Relaxed structures: Ni3AgSn2Sb

Biaxial strain was applied to Ni3AgSn2Sb in the (100) plane. Positive strain is tensile. Indices refer to the conventional cell of the ordered crystal (Cm). The atoms and the rest of the lattice relaxed, so that the only stress is the imposed one.

Ni3AgSn2Sb (Cm), relaxed in PBEsol:
{"group": "Cm", "cell": {"a": 11.982, "b": 4.102, "c": 5.027, "beta": 106.93}, "sites": [["Ag", "2a", 0.0736, 0.5, 0.3326], ["Ni", "2a", 0.0004, 0, 0.0118], ["Ni", "2a", 0.2262, 0, 0.3203], ["Ni", "2a", 0.2866, 0.5, 0.6645], ["Sb", "2a", 0.3268, 0.5, 0.1857], ["Sn", "2a", 0.1557, 0, 0.7635], ["Sn", "2a", 0.4307, 0, 0.7216]]}

Ni3AgSn2Sb (Cm), relaxed in r2SCAN+rVV10:
{"group": "Cm", "cell": {"a": 12.011, "b": 4.107, "c": 5.035, "beta": 106.65}, "sites": [["Ag", "2a", 0.074, 0.5, 0.3315], ["Ni", "2a", 0.2281, 0, 0.323], ["Ni", "2a", 0.286, 0.5, 0.6651], ["Ni", "2a", 0.4995, 0.5, 0.0092], ["Sb", "2a", 0.3259, 0.5, 0.1838], ["Sn", "2a", 0.1564, 0, 0.7662], ["Sn", "2a", 0.4301, 0, 0.7213]]}

Ni3AgSn2Sb (Cm), relaxed in HISS:
{"group": "Cm", "cell": {"a": 12.054, "b": 4.149, "c": 4.956, "beta": 106.33}, "sites": [["Ag", "2a", 0.076, 0.5, 0.3286], ["Ni", "2a", 0.2332, 0, 0.3248], ["Ni", "2a", 0.2866, 0.5, 0.6665], ["Ni", "2a", 0.4978, 0.5, 0.0064], ["Sb", "2a", 0.3252, 0.5, 0.1832], ["Sn", "2a", 0.1551, 0, 0.7648], ["Sn", "2a", 0.426, 0, 0.7257]]}

Ni3AgSn2Sb (Cm), relaxed in HSE06:
{"group": "Cm", "cell": {"a": 12.07, "b": 4.161, "c": 5.002, "beta": 106.6}, "sites": [["Ag", "2a", 0.0752, 0.5, 0.3292], ["Ni", "2a", 0.2319, 0, 0.3238], ["Ni", "2a", 0.2864, 0.5, 0.6667], ["Ni", "2a", 0.4986, 0.5, 0.0076], ["Sb", "2a", 0.3258, 0.5, 0.1843], ["Sn", "2a", 0.1549, 0, 0.7633], ["Sn", "2a", 0.4273, 0, 0.7251]]}

Ni3AgSn2Sb (Cm), -3% biaxial strain in the (100) plane, relaxed in r2SCAN:
{"group": "Cm", "cell": {"a": 12.478, "b": 4.0, "c": 4.901, "beta": 104.43}, "sites": [["Ag", "2a", 0.0783, 0.5, 0.3343], ["Ni", "2a", 0.2278, 0, 0.3261], ["Ni", "2a", 0.2858, 0.5, 0.6647], ["Ni", "2a", 0.4965, 0.5, 0.0083], ["Sb", "2a", 0.3265, 0.5, 0.1826], ["Sn", "2a", 0.157, 0, 0.778], ["Sn", "2a", 0.4282, 0, 0.7061]]}

Ni3AgSn2Sb (Cm), -3% biaxial strain in the (100) plane, relaxed in PBEsol:
{"group": "Cm", "cell": {"a": 12.379, "b": 3.979, "c": 4.875, "beta": 104.93}, "sites": [["Ag", "2a", 0.0778, 0.5, 0.3366], ["Ni", "2a", 0.2252, 0, 0.3215], ["Ni", "2a", 0.2864, 0.5, 0.6636], ["Ni", "2a", 0.498, 0.5, 0.0135], ["Sb", "2a", 0.3274, 0.5, 0.184], ["Sn", "2a", 0.1557, 0, 0.7735], ["Sn", "2a", 0.4294, 0, 0.7073]]}

Ni3AgSn2Sb (Cm), -3% biaxial strain in the (100) plane, relaxed in r2SCAN+rVV10:
{"group": "Cm", "cell": {"a": 12.404, "b": 3.984, "c": 4.883, "beta": 104.69}, "sites": [["Ag", "2a", 0.0778, 0.5, 0.3355], ["Ni", "2a", 0.2269, 0, 0.3243], ["Ni", "2a", 0.2861, 0.5, 0.6645], ["Ni", "2a", 0.4971, 0.5, 0.0102], ["Sb", "2a", 0.3268, 0.5, 0.183], ["Sn", "2a", 0.1565, 0, 0.7762], ["Sn", "2a", 0.4287, 0, 0.7062]]}

Ni3AgSn2Sb (Cm), -3% biaxial strain in the (100) plane, relaxed in HISS:
{"group": "Cm", "cell": {"a": 12.478, "b": 4.024, "c": 4.808, "beta": 104.11}, "sites": [["Ag", "2a", 0.0805, 0.5, 0.3304], ["Ni", "2a", 0.2312, 0, 0.3275], ["Ni", "2a", 0.287, 0.5, 0.6673], ["Ni", "2a", 0.4946, 0.5, 0.0058], ["Sb", "2a", 0.3258, 0.5, 0.1844], ["Sn", "2a", 0.1562, 0, 0.777], ["Sn", "2a", 0.4247, 0, 0.7076]]}

Ni3AgSn2Sb (Cm), -3% biaxial strain in the (100) plane, relaxed in HSE06:
{"group": "Cm", "cell": {"a": 12.504, "b": 4.035, "c": 4.853, "beta": 104.32}, "sites": [["Ag", "2a", 0.0798, 0.5, 0.3314], ["Ni", "2a", 0.2303, 0, 0.3265], ["Ni", "2a", 0.2865, 0.5, 0.6668], ["Ni", "2a", 0.4954, 0.5, 0.0076], ["Sb", "2a", 0.3262, 0.5, 0.1843], ["Sn", "2a", 0.1559, 0, 0.7759], ["Sn", "2a", 0.426, 0, 0.7075]]}

Ni3AgSn2Sb (Cm), -1.5% biaxial strain in the (100) plane, relaxed in r2SCAN:
{"group": "Cm", "cell": {"a": 12.269, "b": 4.062, "c": 4.977, "beta": 105.56}, "sites": [["Ag", "2a", 0.0765, 0.5, 0.3328], ["Ni", "2a", 0.228, 0, 0.3245], ["Ni", "2a", 0.286, 0.5, 0.6649], ["Ni", "2a", 0.4977, 0.5, 0.0078], ["Sb", "2a", 0.3262, 0.5, 0.1831], ["Sn", "2a", 0.1569, 0, 0.7724], ["Sn", "2a", 0.4287, 0, 0.7144]]}

Ni3AgSn2Sb (Cm), -1.5% biaxial strain in the (100) plane, relaxed in PBEsol:
{"group": "Cm", "cell": {"a": 12.168, "b": 4.041, "c": 4.95, "beta": 106.08}, "sites": [["Ag", "2a", 0.0757, 0.5, 0.3354], ["Ni", "2a", 0.2254, 0, 0.32], ["Ni", "2a", 0.2868, 0.5, 0.664], ["Ni", "2a", 0.4993, 0.5, 0.0127], ["Sb", "2a", 0.3272, 0.5, 0.185], ["Sn", "2a", 0.1558, 0, 0.7679], ["Sn", "2a", 0.4299, 0, 0.7149]]}

Ni3AgSn2Sb (Cm), -1.5% biaxial strain in the (100) plane, relaxed in r2SCAN+rVV10:
{"group": "Cm", "cell": {"a": 12.195, "b": 4.046, "c": 4.958, "beta": 105.8}, "sites": [["Ag", "2a", 0.0759, 0.5, 0.3342], ["Ni", "2a", 0.2272, 0, 0.3228], ["Ni", "2a", 0.2863, 0.5, 0.6647], ["Ni", "2a", 0.4984, 0.5, 0.0097], ["Sb", "2a", 0.3264, 0.5, 0.1836], ["Sn", "2a", 0.1565, 0, 0.7708], ["Sn", "2a", 0.4293, 0, 0.7142]]}

Ni3AgSn2Sb (Cm), -1.5% biaxial strain in the (100) plane, relaxed in HISS:
{"group": "Cm", "cell": {"a": 12.244, "b": 4.086, "c": 4.882, "beta": 105.45}, "sites": [["Ag", "2a", 0.0781, 0.5, 0.3301], ["Ni", "2a", 0.2324, 0, 0.3252], ["Ni", "2a", 0.2867, 0.5, 0.666], ["Ni", "2a", 0.4965, 0.5, 0.0069], ["Sb", "2a", 0.3255, 0.5, 0.1835], ["Sn", "2a", 0.1554, 0, 0.7694], ["Sn", "2a", 0.4254, 0, 0.7189]]}

Ni3AgSn2Sb (Cm), -1.5% biaxial strain in the (100) plane, relaxed in HSE06:
{"group": "Cm", "cell": {"a": 12.255, "b": 4.097, "c": 4.928, "beta": 105.75}, "sites": [["Ag", "2a", 0.0772, 0.5, 0.3309], ["Ni", "2a", 0.2311, 0, 0.3242], ["Ni", "2a", 0.2864, 0.5, 0.6663], ["Ni", "2a", 0.4974, 0.5, 0.0079], ["Sb", "2a", 0.3262, 0.5, 0.1844], ["Sn", "2a", 0.1551, 0, 0.7681], ["Sn", "2a", 0.4265, 0, 0.7182]]}

Ni3AgSn2Sb (Cm), +1.5% biaxial strain in the (100) plane, relaxed in r2SCAN:
{"group": "Cm", "cell": {"a": 11.914, "b": 4.186, "c": 5.129, "beta": 107.11}, "sites": [["Ag", "2a", 0.073, 0.5, 0.3268], ["Ni", "2a", 0.2302, 0, 0.3254], ["Ni", "2a", 0.2852, 0.5, 0.6665], ["Ni", "2a", 0.4998, 0.5, 0.0067], ["Sb", "2a", 0.3252, 0.5, 0.1838], ["Sn", "2a", 0.1564, 0, 0.7632], ["Sn", "2a", 0.4302, 0, 0.7275]]}

Ni3AgSn2Sb (Cm), +1.5% biaxial strain in the (100) plane, relaxed in PBEsol:
{"group": "Cm", "cell": {"a": 11.801, "b": 4.164, "c": 5.102, "beta": 107.56}, "sites": [["Ag", "2a", 0.0714, 0.5, 0.3289], ["Ni", "2a", 0.0014, 0, 0.011], ["Ni", "2a", 0.2275, 0, 0.3216], ["Ni", "2a", 0.2861, 0.5, 0.6654], ["Sb", "2a", 0.3262, 0.5, 0.1864], ["Sn", "2a", 0.1556, 0, 0.7593], ["Sn", "2a", 0.4317, 0, 0.7273]]}

Ni3AgSn2Sb (Cm), +1.5% biaxial strain in the (100) plane, relaxed in r2SCAN+rVV10:
{"group": "Cm", "cell": {"a": 11.838, "b": 4.169, "c": 5.11, "beta": 107.29}, "sites": [["Ag", "2a", 0.072, 0.5, 0.3281], ["Ni", "2a", 0.0005, 0, 0.0085], ["Ni", "2a", 0.2295, 0, 0.324], ["Ni", "2a", 0.2855, 0.5, 0.666], ["Sb", "2a", 0.3253, 0.5, 0.1842], ["Sn", "2a", 0.1562, 0, 0.7619], ["Sn", "2a", 0.4311, 0, 0.7273]]}

Ni3AgSn2Sb (Cm), +1.5% biaxial strain in the (100) plane, relaxed in HISS:
{"group": "Cm", "cell": {"a": 11.888, "b": 4.211, "c": 5.032, "beta": 106.94}, "sites": [["Ag", "2a", 0.0738, 0.5, 0.3265], ["Ni", "2a", 0.2343, 0, 0.325], ["Ni", "2a", 0.2862, 0.5, 0.6669], ["Ni", "2a", 0.4989, 0.5, 0.0057], ["Sb", "2a", 0.3248, 0.5, 0.183], ["Sn", "2a", 0.1552, 0, 0.7612], ["Sn", "2a", 0.4268, 0, 0.7317]]}

Ni3AgSn2Sb (Cm), +1.5% biaxial strain in the (100) plane, relaxed in HSE06:
{"group": "Cm", "cell": {"a": 11.904, "b": 4.222, "c": 5.079, "beta": 107.16}, "sites": [["Ag", "2a", 0.073, 0.5, 0.3265], ["Ni", "2a", 0.2332, 0, 0.3247], ["Ni", "2a", 0.2858, 0.5, 0.6672], ["Ni", "2a", 0.4996, 0.5, 0.0067], ["Sb", "2a", 0.3252, 0.5, 0.1839], ["Sn", "2a", 0.155, 0, 0.7601], ["Sn", "2a", 0.4281, 0, 0.7309]]}

Ni3AgSn2Sb (Cm), +3% biaxial strain in the (100) plane, relaxed in r2SCAN:
{"group": "Cm", "cell": {"a": 11.734, "b": 4.247, "c": 5.205, "beta": 107.59}, "sites": [["Ag", "2a", 0.071, 0.5, 0.323], ["Ni", "2a", 0.0006, 0, 0.0062], ["Ni", "2a", 0.2317, 0, 0.327], ["Ni", "2a", 0.2846, 0.5, 0.6681], ["Sb", "2a", 0.3244, 0.5, 0.1843], ["Sn", "2a", 0.156, 0, 0.7585], ["Sn", "2a", 0.4316, 0, 0.7329]]}

Ni3AgSn2Sb (Cm), +3% biaxial strain in the (100) plane, relaxed in PBEsol:
{"group": "Cm", "cell": {"a": 11.606, "b": 4.225, "c": 5.178, "beta": 108.04}, "sites": [["Ag", "2a", 0.0689, 0.5, 0.325], ["Ni", "2a", 0.0024, 0, 0.0105], ["Ni", "2a", 0.2291, 0, 0.3236], ["Ni", "2a", 0.2856, 0.5, 0.6664], ["Sb", "2a", 0.3253, 0.5, 0.1871], ["Sn", "2a", 0.1553, 0, 0.7545], ["Sn", "2a", 0.4333, 0, 0.7328]]}

Ni3AgSn2Sb (Cm), +3% biaxial strain in the (100) plane, relaxed in r2SCAN+rVV10:
{"group": "Cm", "cell": {"a": 11.653, "b": 4.231, "c": 5.186, "beta": 107.77}, "sites": [["Ag", "2a", 0.0697, 0.5, 0.3245], ["Ni", "2a", 0.0014, 0, 0.008], ["Ni", "2a", 0.231, 0, 0.3256], ["Ni", "2a", 0.2849, 0.5, 0.6673], ["Sb", "2a", 0.3245, 0.5, 0.1847], ["Sn", "2a", 0.1559, 0, 0.7573], ["Sn", "2a", 0.4325, 0, 0.7326]]}

Ni3AgSn2Sb (Cm), +3% biaxial strain in the (100) plane, relaxed in HISS:
{"group": "Cm", "cell": {"a": 11.72, "b": 4.273, "c": 5.106, "beta": 107.33}, "sites": [["Ag", "2a", 0.0713, 0.5, 0.3237], ["Ni", "2a", 0.2357, 0, 0.3264], ["Ni", "2a", 0.2856, 0.5, 0.6675], ["Ni", "2a", 0.4997, 0.5, 0.005], ["Sb", "2a", 0.324, 0.5, 0.1827], ["Sn", "2a", 0.1554, 0, 0.7585], ["Sn", "2a", 0.4282, 0, 0.7363]]}

Ni3AgSn2Sb (Cm), +3% biaxial strain in the (100) plane, relaxed in HSE06:
{"group": "Cm", "cell": {"a": 11.721, "b": 4.284, "c": 5.155, "beta": 107.57}, "sites": [["Ag", "2a", 0.0704, 0.5, 0.3234], ["Ni", "2a", 0.0005, 0, 0.0061], ["Ni", "2a", 0.2345, 0, 0.3262], ["Ni", "2a", 0.2853, 0.5, 0.6681], ["Sb", "2a", 0.3244, 0.5, 0.1839], ["Sn", "2a", 0.1551, 0, 0.7567], ["Sn", "2a", 0.4298, 0, 0.7355]]}

Ni3AgSn2Sb (Cm), +3% biaxial strain in the (100) plane, other dimensions held, relaxed in r2SCAN:
{"group": "Cm", "cell": {"a": 12.115, "b": 4.247, "c": 5.205, "beta": 106.91}, "sites": [["Ag", "2a", 0.0766, 0.5, 0.3197], ["Ni", "2a", 0.233, 0, 0.3306], ["Ni", "2a", 0.2841, 0.5, 0.6689], ["Ni", "2a", 0.498, 0.5, 0.0016], ["Sb", "2a", 0.3248, 0.5, 0.1833], ["Sn", "2a", 0.156, 0, 0.7642], ["Sn", "2a", 0.4275, 0, 0.7317]]}

Ni3AgSn2Sb (Cm), +3% biaxial strain in the (100) plane, other dimensions held, relaxed in PBEsol:
{"group": "Cm", "cell": {"a": 12.013, "b": 4.225, "c": 5.178, "beta": 107.41}, "sites": [["Ag", "2a", 0.0748, 0.5, 0.324], ["Ni", "2a", 0.2291, 0, 0.3252], ["Ni", "2a", 0.2856, 0.5, 0.6671], ["Ni", "2a", 0.4999, 0.5, 0.0075], ["Sb", "2a", 0.3257, 0.5, 0.1859], ["Sn", "2a", 0.1553, 0, 0.7601], ["Sn", "2a", 0.4295, 0, 0.7302]]}

Ni3AgSn2Sb (Cm), +3% biaxial strain in the (100) plane, other dimensions held, relaxed in r2SCAN+rVV10:
{"group": "Cm", "cell": {"a": 12.042, "b": 4.231, "c": 5.186, "beta": 107.13}, "sites": [["Ag", "2a", 0.0752, 0.5, 0.3225], ["Ni", "2a", 0.2317, 0, 0.3283], ["Ni", "2a", 0.2847, 0.5, 0.668], ["Ni", "2a", 0.4989, 0.5, 0.0041], ["Sb", "2a", 0.3249, 0.5, 0.1835], ["Sn", "2a", 0.1559, 0, 0.7629], ["Sn", "2a", 0.4287, 0, 0.7306]]}

Ni3AgSn2Sb (Cm), +3% biaxial strain in the (100) plane, other dimensions held, relaxed in HISS:
{"group": "Cm", "cell": {"a": 12.082, "b": 4.273, "c": 5.106, "beta": 106.8}, "sites": [["Ag", "2a", 0.0768, 0.5, 0.3202], ["Ni", "2a", 0.2368, 0, 0.3298], ["Ni", "2a", 0.2853, 0.5, 0.6686], ["Ni", "2a", 0.4971, 0.5, 0.0004], ["Sb", "2a", 0.3243, 0.5, 0.1817], ["Sn", "2a", 0.1555, 0, 0.7638], ["Sn", "2a", 0.4241, 0, 0.7354]]}

Ni3AgSn2Sb (Cm), +3% biaxial strain in the (100) plane, other dimensions held, relaxed in HSE06:
{"group": "Cm", "cell": {"a": 12.099, "b": 4.284, "c": 5.155, "beta": 107.07}, "sites": [["Ag", "2a", 0.076, 0.5, 0.3207], ["Ni", "2a", 0.2355, 0, 0.3289], ["Ni", "2a", 0.285, 0.5, 0.6692], ["Ni", "2a", 0.498, 0.5, 0.0018], ["Sb", "2a", 0.3249, 0.5, 0.1831], ["Sn", "2a", 0.1552, 0, 0.7619], ["Sn", "2a", 0.4255, 0, 0.7345]]}
